Relaxed structures: Mg2Ge3O8

In Mg2Ge3O8, a fraction x of the Ge atoms was replaced by Sn. Every composition used one cell of 13 atoms with 3 of these sites, and the atoms and the lattice relaxed.

Mg2Ge3O8 (C2/m), relaxed in HSE06 (VASP):
{"group": "C2/m", "cell": {"a": 9.907, "b": 5.686, "c": 4.88, "beta": 102.76}, "sites": [["Ge", "2a", 0, 0, 0], ["Ge", "4h", 0, 0.2602, 0.5], ["Mg", "4i", 0.2123, 0.5, 0.1048], ["O", "4i", 0.0991, 0, 0.3728], ["O", "4i", 0.1048, 0.5, 0.4004], ["O", "8j", 0.1134, 0.2256, 0.8697]]}

Mg2Ge3O8 (C2/m), relaxed in PBEsol (Quantum ESPRESSO):
{"group": "C2/m", "cell": {"a": 9.979, "b": 5.713, "c": 4.895, "beta": 103.52}, "sites": [["Ge", "2a", 0, 0, 0], ["Ge", "4h", 0, 0.2605, 0.5], ["Mg", "4i", 0.2134, 0.5, 0.1106], ["O", "4i", 0.1011, 0, 0.3774], ["O", "4i", 0.1061, 0.5, 0.4046], ["O", "8j", 0.1138, 0.2261, 0.8732]]}

Mg2Ge3O8 (C2/m), relaxed in WC (SIESTA):
{"group": "C2/m", "cell": {"a": 10.257, "b": 5.787, "c": 4.897, "beta": 108.68}, "sites": [["Ge", "2a", 0, 0, 0], ["Ge", "4h", 0, 0.263, 0.5], ["Mg", "4i", 0.2202, 0.5, 0.1445], ["O", "4i", 0.1056, 0, 0.4063], ["O", "4i", 0.1097, 0.5, 0.429], ["O", "8j", 0.1131, 0.2242, 0.8938]]}

Mg2SnGe2O8 (C2/m), relaxed in PBEsol (Quantum ESPRESSO):
{"group": "C2/m", "cell": {"a": 10.421, "b": 5.775, "c": 5.078, "beta": 110.46}, "sites": [["Ge", "4h", 0, 0.2667, 0.5], ["Mg", "4i", 0.2198, 0.5, 0.153], ["O", "4i", 0.1043, 0.5, 0.4178], ["O", "4i", 0.1071, 0, 0.4292], ["O", "8j", 0.1169, 0.2363, 0.8814], ["Sn", "2a", 0, 0, 0]]}

Mg2SnGe2O8 (C2/m), relaxed in WC (SIESTA):
{"group": "C2/m", "cell": {"a": 10.471, "b": 5.828, "c": 5.14, "beta": 110.47}, "sites": [["Ge", "4h", 0, 0.266, 0.5], ["Mg", "4i", 0.2201, 0.5, 0.152], ["O", "4i", 0.1052, 0.5, 0.4194], ["O", "4i", 0.1082, 0, 0.4303], ["O", "8j", 0.1182, 0.2351, 0.8808], ["Sn", "2a", 0, 0, 0]]}

Mg2Sn2GeO8 (C2), relaxed in PBEsol (Quantum ESPRESSO):
{"group": "C2", "cell": {"a": 10.103, "b": 5.952, "c": 5.233, "beta": 102.69}, "sites": [["Ge", "2b", 0, 0.7438, 0.5], ["Mg", "4c", 0.208, 0.5026, 0.0982], ["O", "4c", 0.1029, 0.522, 0.3813], ["O", "4c", 0.1038, 0.9862, 0.3836], ["O", "4c", 0.121, 0.7651, 0.8483], ["O", "4c", 0.124, 0.2275, 0.8766], ["Sn", "2a", 0, 0.9862, 0], ["Sn", "2b", 0, 0.2634, 0.5]]}

Mg2Sn2GeO8 (C2), relaxed in WC (SIESTA):
{"group": "C2", "cell": {"a": 10.211, "b": 6.015, "c": 5.281, "beta": 103.98}, "sites": [["Ge", "2b", 0, 0.7443, 0.5], ["Mg", "4c", 0.2096, 0.5017, 0.106], ["O", "4c", 0.1042, 0.523, 0.3868], ["O", "4c", 0.1062, 0.9862, 0.3907], ["O", "4c", 0.1218, 0.7659, 0.8526], ["O", "4c", 0.1245, 0.2263, 0.8811], ["Sn", "2a", 0, 0.9855, 0], ["Sn", "2b", 0, 0.2638, 0.5]]}

Mg2Sn3O8 (C2/m), relaxed in HSE06 (VASP):
{"group": "C2/m", "cell": {"a": 10.033, "b": 6.121, "c": 5.35, "beta": 100.51}, "sites": [["Mg", "4i", 0.2049, 0.5, 0.079], ["O", "4i", 0.1034, 0, 0.3647], ["O", "4i", 0.1048, 0.5, 0.367], ["O", "8j", 0.1237, 0.2266, 0.8633], ["Sn", "2a", 0, 0, 0], ["Sn", "4h", 0, 0.2577, 0.5]]}

Mg2Sn3O8 (C2/m), relaxed in WC (SIESTA):
{"group": "C2/m", "cell": {"a": 10.131, "b": 6.205, "c": 5.424, "beta": 101.46}, "sites": [["Mg", "4i", 0.205, 0.5, 0.0821], ["O", "4i", 0.1066, 0.5, 0.3709], ["O", "4i", 0.1081, 0, 0.3694], ["O", "8j", 0.1256, 0.2258, 0.8661], ["Sn", "2a", 0, 0, 0], ["Sn", "4h", 0, 0.2569, 0.5]]}
